Relaxed structures: Al2SiO5

One point defect at a time was put into Al2SiO5: Al vacancy; Al-on-Si antisite; H interstitial. The perfect cell has 48 atoms. Its lattice was held, and the atoms relaxed.

A neutral Al vacancy in Al2SiO5 (Cmcm), 48-atom cell, spin-polarized, relaxed in PBEsol (VASP):
47
Lattice="5.3249 4.6069 0 -5.3249 4.6069 0 0 0 9.0988" pbc="T T T"
Al -0.019 1.237 0.6
Al -1.756 5.844 0.6
Al 1.775 5.882 0.65
O -1.777 1.709 0.803
O 1.775 1.704 0.779
O 0.002 6.316 0.803
O -1.738 4.09 1.059
O 1.775 4.117 1.073
O -0.037 8.696 1.059
O 1.775 7.153 2.125
O 0.02 2.385 2.224
Si 1.775 2.855 2.191
O -1.795 6.992 2.224
Si -1.819 2.907 2.291
Si 0.044 7.514 2.291
O -1.814 4.163 3.443
O 0.039 8.77 3.443
O 1.775 3.87 3.528
O 1.775 1.699 3.732
O -1.748 1.855 3.726
O -0.027 6.462 3.726
Al -0.04 1.274 3.945
Al -1.735 5.881 3.945
Al -1.812 3.316 5.096
Al 0.037 7.923 5.096
Al 1.775 3.392 5.249
O -0.004 2.875 5.381
O -1.771 7.482 5.381
O 1.775 7.586 5.546
O -0.033 0.49 5.609
O -1.742 5.097 5.609
O 1.775 5.09 5.798
Si -0.018 1.676 6.817
O 1.775 2.195 6.818
Si -1.757 6.283 6.817
Si 1.775 6.407 6.848
O -1.761 2.195 6.864
O -0.013 6.802 6.864
O 0.008 0.483 8.018
O -1.783 5.09 8.018
O 1.775 5.094 7.988
O 0.015 2.862 8.294
O -1.79 7.469 8.294
O 1.775 7.472 8.321
Al -1.756 3.337 8.482
Al 1.775 3.335 8.481
Al -0.019 7.944 8.482

A neutral Al-on-Si antisite in Al2SiO5 (Cmcm), 48-atom cell, spin-polarized, relaxed in PBEsol (VASP):
{"group": "Amm2", "cell": {"a": 9.099, "b": 10.65, "c": 9.214}, "sites": [["Al", "2b", 0.5, 0, 0.5207], ["Al", "4c", 0.1847, 0, 0.4731], ["Al", "4c", 0.314, 0, 0.1928], ["Al", "8f", 0.1827, 0.1674, 0.9692], ["Al", "8f", 0.3173, 0.1664, 0.6979], ["O", "2a", 0, 0, 0.5962], ["O", "2b", 0.5, 0, 0.0727], ["O", "4c", 0.1283, 0, 0.2819], ["O", "4c", 0.1608, 0, 0.0214], ["O", "4c", 0.3253, 0, 0.6448], ["O", "4c", 0.3659, 0, 0.3782], ["O", "4d", 0, 0.1655, 0.0939], ["O", "4e", 0.5, 0.1714, 0.5808], ["O", "8f", 0.1316, 0.1683, 0.7791], ["O", "8f", 0.1579, 0.1672, 0.5198], ["O", "8f", 0.3343, 0.1661, 0.1441], ["O", "8f", 0.3683, 0.1673, 0.8882], ["Si", "2a", 0, 0, 0.1476], ["Si", "4d", 0, 0.1665, 0.6489], ["Si", "4e", 0.5, 0.1676, 0.0191]]}

A neutral H interstitial in Al2SiO5 (Cmcm), 48-atom cell, relaxed in PBEsol (VASP):
49
Lattice="5.3249 4.6069 0 -5.3249 4.6069 0 0 0 9.0988" pbc="T T T"
Al 0.055 1.226 0.601
Al -1.748 5.827 0.633
Al 1.788 5.842 0.592
O -1.73 1.674 0.807
O 0.01 6.321 0.815
O 1.815 1.703 0.863
O -1.719 4.065 1.082
O 1.801 4.092 1.058
O 0.027 8.696 1.072
Si -1.743 2.809 2.21
O 1.811 6.972 2.237
O 0.019 2.427 2.299
Si 1.809 2.92 2.27
O -1.739 7.039 2.31
Si 0.03 7.504 2.265
H -3.09 4.248 3.382
O 1.814 4.108 3.469
O -2.071 4.151 3.457
O 0.139 8.713 3.48
O -1.751 1.755 3.721
O 0.045 6.319 3.712
O 1.801 1.751 3.763
Al 0.026 1.282 3.942
Al 1.805 5.842 3.92
Al -1.728 6.005 3.999
Al -1.754 3.354 5.247
Al 1.794 3.366 5.161
Al 0.046 7.988 5.192
O 0.013 2.9 5.329
O -1.732 7.493 5.32
O 1.806 7.506 5.405
O 0.001 0.521 5.614
O -1.709 5.12 5.612
O 1.814 5.121 5.61
Si 0.039 1.687 6.837
O -1.737 2.203 6.841
O 1.808 2.211 6.796
Si -1.74 6.298 6.846
Si 1.795 6.295 6.83
O 0.023 6.813 6.83
O 0.063 0.478 8.019
O -1.76 5.092 8.035
O 1.788 5.092 8.012
O 0.041 2.85 8.304
O -1.752 7.476 8.279
O 1.807 7.453 8.318
Al -1.74 3.336 8.482
Al 1.808 3.351 8.474
Al 0.028 7.941 8.492
